Computed properties of CdSbP (C2)

The starting structure is a calculated one from the Alexandria database (agm002121308).

How was it computed?
Structure relaxed by r2SCAN in the program VASP. Also run on that structure: the hybrid HSE06 (VASP) and RPA@r2SCAN (VASP). Relaxed separately: PBEsol (GPAW).

Computing times, on virtual CPUs of a shared AMD EPYC server
Method | k-points | One run
r2SCAN (VASP) | 9×9×6 | not given
r2SCAN (GPAW) | 9×9×6 | 14 min on 8 CPUs
PBEsol (GPAW) | 9×9×6 | 3.6 min on 8 CPUs
LAK (VASP) | 9×9×6 | not given
HSE06 (VASP) | 8×8×6 | not given
r2SCANh (VASP) | 4×4×3 | not given
RPA@r2SCAN (VASP) | n/a | not given
One run is the wall time to compute the 6-atom cell from scratch, at fixed geometry with those k-points, plus any analysis of its bands, orbitals and charges, which differs between methods. HSE06 (VASP) takes its exact exchange from every second k-point along each axis. Semilocal runs correct the energies, forces and stresses of r2SCANh (VASP) for a coarse k-mesh, and a single run's time leaves them out. The RPA's time for a cell covers about twenty starts of its program, on the primitive cell and several k-meshes, which count as one run.

Spin-orbit coupling is left out of the properties listed below, though the crystal holds Sb. The formation energy's elemental references include orthorhombic P. The RPA's numerical error is about 5 meV per atom in a crystal with a clear gap and 15 in one without, or at times three times that, so it doesn't resolve smaller differences.

What does the calculation predict?
Property | Method and value
Band gap (eV) | r2SCAN gives 0.49, HSE06 gives 0.77, PBEsol gives 0.15
Formation energy (eV/atom) | r2SCAN gives −0.064, PBEsol gives −0.001, RPA@r2SCAN gives −0.032
Volume per atom (Å³) | r2SCAN gives 26.87, PBEsol gives 25.57
Harmonic-mean electron mass (m_e) | r2SCAN gives 0.226
Harmonic-mean hole mass (m_e) | r2SCAN gives 0.17

In r2SCAN the gap is indirect; the valence edge is mainly Sb p.

What is known of its stability?
At 0 K, the machine-learned potential PET-OMat-S finds no imaginary vibration in a supercell of 48 atoms.

Where are the atoms?
Monoclinic, C2 (No. 5), with a = 4.779 Å, b = 11.590 Å, c = 6.254 Å, β = 111.4°
P 4c (0.190, 0.3581, 0.166)
Cd 2a (0, 0.0000, 0), 2b (0, 0.3016, 1/2)
Sb 4c (0.469, 0.1668, 0.216)

Cd has 2 P at 2.65 to 2.66 and 2 Sb at 2.89 to 2.96 Å.